Relaxed structures: HfZr2TaMo2

Biaxial strain was applied to HfZr2TaMo2 in the (001) plane. Positive strain is tensile. Indices refer to the conventional cell of the ordered crystal (Imm2). The atoms and the rest of the lattice relaxed, so that the only stress is the imposed one.

HfZr2TaMo2 (Imm2), -3% biaxial strain in the (001) plane, relaxed in PBEsol (VASP):
{"group": "Imm2", "cell": {"a": 5.071, "b": 5.56, "c": 7.875}, "sites": [["Hf", "2b", 0, 0.5, 0.2527], ["Mo", "4c", 0.2497, 0.5, 0.875], ["Ta", "2a", 0, 0, 0.9996], ["Zr", "4d", 0, 0.251, 0.6239]]}

HfZr2TaMo2 (Imm2), -1.5% biaxial strain in the (001) plane, relaxed in PBEsol (VASP):
{"group": "Imm2", "cell": {"a": 5.149, "b": 5.646, "c": 7.738}, "sites": [["Hf", "2b", 0, 0.5, 0.251], ["Mo", "4c", 0.25, 0.5, 0.8746], ["Ta", "2a", 0, 0, 0.0014], ["Zr", "4d", 0, 0.2506, 0.6242]]}

HfZr2TaMo2 (Imm2), +1.5% biaxial strain in the (001) plane, relaxed in PBEsol (VASP):
{"group": "Imm2", "cell": {"a": 5.306, "b": 5.818, "c": 7.474}, "sites": [["Hf", "2b", 0, 0.5, 0.2471], ["Mo", "4c", 0.2488, 0, 0.3733], ["Ta", "2a", 0, 0, 0.0057], ["Zr", "4d", 0, 0.2495, 0.6253]]}

HfZr2TaMo2 (Imm2), +3% biaxial strain in the (001) plane, relaxed in PBEsol (VASP):
{"group": "Imm2", "cell": {"a": 5.385, "b": 5.904, "c": 7.344}, "sites": [["Hf", "2b", 0, 0.5, 0.2446], ["Mo", "4c", 0.2479, 0, 0.3723], ["Ta", "2a", 0, 0, 0.0086], ["Zr", "4d", 0, 0.2488, 0.6261]]}

HfZr2TaMo2 (Imm2), +3% biaxial strain in the (001) plane, other dimensions held, relaxed in PBEsol (VASP):
{"group": "Imm2", "cell": {"a": 5.385, "b": 5.904, "c": 7.605}, "sites": [["Hf", "2b", 0, 0.5, 0.2467], ["Mo", "4c", 0.2482, 0, 0.3729], ["Ta", "2a", 0, 0, 0.0067], ["Zr", "4d", 0, 0.2495, 0.6254]]}
